Relaxed structures: WMoN

Hydrostatic pressure was applied to WMoN. The atoms and the lattice relaxed at each pressure.

WMoN (R3m), relaxed in r2SCAN (VASP):
{"group": "R3m", "cell": {"a": 2.881, "c": 15.103}, "sites": [["Mo", "3a", 0, 0, 0.2421], ["N", "3a", 0, 0, 0.0002], ["W", "3a", 0, 0, 0.7577]]}

WMoN (R3m), relaxed in AM05 (SIESTA):
{"group": "R3m", "cell": {"a": 2.873, "c": 14.912}, "sites": [["Mo", "3a", 0, 0, 0.7576], ["N", "3a", 0, 0, 0], ["W", "3a", 0, 0, 0.2424]]}

WMoN (R3m), at 1.5 GPa, relaxed in PBEsol (VASP):
{"group": "R3m", "cell": {"a": 2.871, "c": 14.892}, "sites": [["Mo", "3a", 0, 0, 0.2426], ["N", "3a", 0, 0, 0.9999], ["W", "3a", 0, 0, 0.7575]]}

WMoN (R3m), at 1.5 GPa, relaxed in r2SCAN (VASP):
{"group": "R3m", "cell": {"a": 2.877, "c": 15.082}, "sites": [["Mo", "3a", 0, 0, 0.7579], ["N", "3a", 0, 0, 0.9998], ["W", "3a", 0, 0, 0.2423]]}

WMoN (R3m), at 1.5 GPa, relaxed in AM05 (SIESTA):
{"group": "R3m", "cell": {"a": 2.87, "c": 14.891}, "sites": [["Mo", "3a", 0, 0, 0.7576], ["N", "3a", 0, 0, 0], ["W", "3a", 0, 0, 0.2424]]}

WMoN (R3m), at 3 GPa, relaxed in PBEsol (VASP):
{"group": "R3m", "cell": {"a": 2.867, "c": 14.872}, "sites": [["Mo", "3a", 0, 0, 0.2426], ["N", "3a", 0, 0, 0.9999], ["W", "3a", 0, 0, 0.7575]]}

WMoN (R3m), at 3 GPa, relaxed in r2SCAN (VASP):
{"group": "R3m", "cell": {"a": 2.873, "c": 15.062}, "sites": [["Mo", "3a", 0, 0, 0.242], ["N", "3a", 0, 0, 0.0002], ["W", "3a", 0, 0, 0.7577]]}

WMoN (R3m), at 3 GPa, relaxed in AM05 (SIESTA):
{"group": "R3m", "cell": {"a": 2.866, "c": 14.871}, "sites": [["Mo", "3a", 0, 0, 0.7576], ["N", "3a", 0, 0, 0], ["W", "3a", 0, 0, 0.2424]]}

WMoN (R3m), at 4.5 GPa, relaxed in PBEsol (VASP):
{"group": "R3m", "cell": {"a": 2.863, "c": 14.853}, "sites": [["Mo", "3a", 0, 0, 0.7574], ["N", "3a", 0, 0, 0.0001], ["W", "3a", 0, 0, 0.2425]]}

WMoN (R3m), at 4.5 GPa, relaxed in r2SCAN (VASP):
{"group": "R3m", "cell": {"a": 2.869, "c": 15.042}, "sites": [["Mo", "3a", 0, 0, 0.758], ["N", "3a", 0, 0, 0.9998], ["W", "3a", 0, 0, 0.2422]]}

WMoN (R3m), at 4.5 GPa, relaxed in AM05 (SIESTA):
{"group": "R3m", "cell": {"a": 2.862, "c": 14.85}, "sites": [["Mo", "3a", 0, 0, 0.7576], ["N", "3a", 0, 0, 0], ["W", "3a", 0, 0, 0.2424]]}

WMoN (R3m), at 6 GPa, relaxed in PBEsol (VASP):
{"group": "R3m", "cell": {"a": 2.859, "c": 14.835}, "sites": [["Mo", "3a", 0, 0, 0.7575], ["N", "3a", 0, 0, 0.0001], ["W", "3a", 0, 0, 0.2424]]}

WMoN (R3m), at 6 GPa, relaxed in r2SCAN (VASP):
{"group": "R3m", "cell": {"a": 2.865, "c": 15.022}, "sites": [["Mo", "3a", 0, 0, 0.242], ["N", "3a", 0, 0, 0.0002], ["W", "3a", 0, 0, 0.7578]]}

WMoN (R3m), at 6 GPa, relaxed in AM05 (SIESTA):
{"group": "R3m", "cell": {"a": 2.858, "c": 14.83}, "sites": [["Mo", "3a", 0, 0, 0.7576], ["N", "3a", 0, 0, 0], ["W", "3a", 0, 0, 0.2423]]}
